Relaxed structures: TiRuP

In TiRuP at 2 GPa, every P atom was replaced by As or Pb. Each began in the structure of TiRuP, and the atoms and the lattice relaxed at 2 GPa within its symmetry.

TiRuPb (P-62m), at 2 GPa, relaxed in PBEsol (Quantum ESPRESSO):
{"group": "P-62m", "cell": {"a": 6.884, "c": 3.925}, "sites": [["Pb", "1b", 0, 0, 0.5], ["Pb", "2c", "1/3", "2/3", 0], ["Ru", "3f", 0, 0.2487, 0], ["Ti", "3g", 0, 0.573, 0.5]]}
